Relaxed structures: AlB5P6

Hydrostatic pressure was applied to AlB5P6. The atoms and the lattice relaxed at each pressure.

AlB5P6 (Amm2), at 1.5 GPa, relaxed in PBE+D3(BJ) (GPAW):
{"group": "Amm2", "cell": {"a": 6.545, "b": 3.268, "c": 17.47}, "sites": [["Al", "2b", 0.5, 0, 0.3272], ["B", "2a", 0, 0, 0.0025], ["B", "2a", 0, 0, 0.3361], ["B", "2a", 0, 0, 0.6686], ["B", "2b", 0.5, 0, 0.0072], ["B", "2b", 0.5, 0, 0.6568], ["P", "2a", 0, 0, 0.1128], ["P", "2a", 0, 0, 0.4464], ["P", "2a", 0, 0, 0.7794], ["P", "2b", 0.5, 0, 0.2035], ["P", "2b", 0.5, 0, 0.5543], ["P", "2b", 0.5, 0, 0.9053]]}

AlB5P6 (Amm2), at 3 GPa, relaxed in PBE+D3(BJ) (GPAW):
{"group": "Amm2", "cell": {"a": 6.359, "b": 3.256, "c": 17.438}, "sites": [["Al", "2b", 0.5, 0, 0.6732], ["B", "2a", 0, 0, 0.3313], ["B", "2a", 0, 0, 0.6636], ["B", "2a", 0, 0, 0.9973], ["B", "2b", 0.5, 0, 0.3435], ["B", "2b", 0.5, 0, 0.9929], ["P", "2a", 0, 0, 0.2204], ["P", "2a", 0, 0, 0.5533], ["P", "2a", 0, 0, 0.8871], ["P", "2b", 0.5, 0, 0.0947], ["P", "2b", 0.5, 0, 0.4458], ["P", "2b", 0.5, 0, 0.7968]]}

AlB5P6 (Amm2), at 6 GPa, relaxed in PBE+D3(BJ) (GPAW):
{"group": "Amm2", "cell": {"a": 6.061, "b": 3.241, "c": 17.368}, "sites": [["Al", "2b", 0.5, 0, 0.3271], ["B", "2a", 0, 0, 0.0024], ["B", "2a", 0, 0, 0.336], ["B", "2a", 0, 0, 0.6682], ["B", "2b", 0.5, 0, 0.0076], ["B", "2b", 0.5, 0, 0.657], ["P", "2a", 0, 0, 0.1123], ["P", "2a", 0, 0, 0.4462], ["P", "2a", 0, 0, 0.7792], ["P", "2b", 0.5, 0, 0.2035], ["P", "2b", 0.5, 0, 0.5545], ["P", "2b", 0.5, 0, 0.9058]]}
